Zn3Si5 (R-3m)

Zn3Si5 was modelled from Zn3Ga5 (R-3m) by replacing Ga by Si.

Structure relaxed by r2SCAN in our DFT code. Relaxed separately: PBEsol (our DFT code) and the machine-learned potential MACE-MPA-0.

Computing times, on virtual CPUs of a shared AMD EPYC server
Method | k-points | One run
r2SCAN (our DFT code) | 8×8×8 | 49 s on 1 CPU
r2SCAN (GPAW) | 8×8×8 | not given
PBEsol (our DFT code) | 8×8×8 | 36 s on 1 CPU
HSE06 (our DFT code) | 7×7×7 | 82 s on 4 CPUs
MACE-MPA-0 | n/a | under 1 s on 1 CPU
One run is the wall time to compute the 8-atom cell from scratch, at fixed geometry with those k-points, plus any analysis of its bands, orbitals and charges, which differs between methods.

A machine-learned potential finds that this structure, once disturbed, distorts and gains at least 85 meV per atom. The density of states is a broadened average over interpolated bands, and can be 20% or more from the value at the Fermi level itself.

{"space_group": "R-3m (No. 166, hexagonal axes)", "abc_angstrom": [6.511, 6.511, 10.421], "angles": [90, 90, 120], "sites": [["Zn", "9d", 0, 0.5, 0.5], ["Si", "3a", 0, 0, 0], ["Si", "3b", 0, 0, 0.5], ["Si", "9e", 0, 0.5, 0]]}

At 0 K, PBEsol finds it unstable, with imaginary vibration at the zone centre (down to 90i cm⁻¹). In r2SCAN it is unstable against its elements.

Formation energy (eV/atom): r2SCAN gives 0.478, PBEsol gives 0.322, MACE-MPA-0 gives 0.373
Volume per atom (Å³): r2SCAN gives 15.94, PBEsol gives 15.54, MACE-MPA-0 gives 15.75
Density of states at E_F (states/eV per atom): r2SCAN gives 0.33, PBEsol gives 0.35
Highest phonon at Γ (cm⁻¹): PBEsol gives 311, MACE-MPA-0 gives 279

It has no band gap in r2SCAN. It has none in HSE06 either. Local-orbital PBEsol in the program SIESTA has no result, as it relaxes the parent to another structure.